Relaxed structures: Fe2CoNiB2

In Fe2CoNiB2, every Ni atom was replaced by Pd or Pt. Each began in the structure of Fe2CoNiB2, and the atoms and the lattice relaxed within its symmetry.

Fe2CoPdB2 (Pma2), held on the lattice of Fe2CoNiB2, spin-polarized, relaxed in PBEsol (VASP):
{"group": "Pma2", "cell": {"a": 4.19, "b": 4.944, "c": 4.942}, "sites": [["B", "2a", 0, 0, 0.0137], ["B", "2b", 0, 0.5, 0.4759], ["Co", "2c", 0.25, 0.6834, 0.1784], ["Fe", "2c", 0.25, 0.1641, 0.3395], ["Fe", "2c", 0.25, 0.8472, 0.6538], ["Pd", "2c", 0.25, 0.3387, 0.8387]]}
